Computed properties of Zr2NbAu (P4/mmm)

The starting structure is a calculated one from the Alexandria database (agm001140606).

r2SCAN: meta-GGA DFT (our DFT code), gave the structure
PBEsol: plane-wave DFT (our DFT code), relaxed for itself

Computing times, on virtual CPUs of a shared AMD EPYC server
Method | k-points | One run
r2SCAN (our DFT code) | 11×11×6 | 32 s on 1 CPU
PBEsol (our DFT code) | 11×11×6 | 23 s on 1 CPU
r2SCAN-L (VASP) | 11×11×6 | not given
SCAN (VASP) | 11×11×6 | not given
HSE06 (our DFT code) | 9×9×5 | 36 s on 4 CPUs
PBEsol+DMFT (w2dynamics) | 14×14×8 | not given
One run is the wall time to compute the 4-atom cell from scratch, at fixed geometry with those k-points, plus any analysis of its bands, orbitals and charges, which differs between methods. DMFT's k-points and times are for primitive cells, which can have fewer atoms, and one run covers its bands and all the iterations of its loop.

The plasma energy is the unscreened one, from the bands' slopes on the Fermi surface, which was sampled on a fine grid of its own, and not on the k-mesh. It is not the plasmon's energy, which is shifted by transitions between bands. Among metals that have been measured, Drude fits to optical data mostly come within 10% of such values for simple and noble metals. They are up to about 40% lower for transition metals and their compounds, and lower still for strongly correlated ones. The mean over directions is a root mean square. Spin-orbit coupling can matter with Au: in tests on metals with 5d elements, it lowered the plasma energy by 5% typically and 17% at most. The resistivity is only the part that phonons cause in a perfect, ordered crystal, by the Boltzmann equation with harmonic phonons and no thermal expansion. In tests, half of 74 compounds measured 1.1 to 2 times r2SCAN's value, or 1.2 to 2.1 times PBEsol's, in part from their defects. A quarter measured more, carbides often several times as much, and a few about a third less than was computed. Spin-orbit coupling is left out, and can matter with Au: in tests with Ta, W, Re, Ir and Pt, leaving it out put the resistivity 4 to 36% low. The mean over directions is the inverse of the mean conductivity, and is near a polycrystal's value.

Property | r2SCAN | PBEsol
Formation energy (eV/atom) | −0.307 | −0.309
Volume per atom (Å³) | 19.97 | 19.32
Resistivity from phonons at 300 K (mean over directions), in μΩ cm | 32.3 | 31.6
Drude plasma energy (mean over directions), in eV | 5.16 | 5.10

It has no band gap in r2SCAN, and the states at the Fermi level are mainly Zr d and Nb d. It has none in HSE06 either. Dynamical mean-field theory (PBEsol+DMFT in w2dynamics; U = 3 eV and J = 0.48 eV on Nb d) describes the paramagnet at 600 K. Such results depend on U and J. The paramagnet is a Fermi liquid. It has a mass enhancement of 1.1 and no large unscreened d moment.

At 0 K, r2SCAN finds no imaginary vibration in a supercell of 128 atoms.

data_Zr2NbAu
_symmetry_space_group_name_H-M 'P4/mmm'
_symmetry_Int_Tables_number 123
_cell_length_a 3.449
_cell_length_b 3.449
_cell_length_c 6.716
_cell_angle_alpha 90
_cell_angle_beta 90
_cell_angle_gamma 90
loop_
_atom_site_label
_atom_site_fract_x
_atom_site_fract_y
_atom_site_fract_z
Zr1 0 0 0.2444
Nb1 0.5 0.5 0
Au1 0.5 0.5 0.5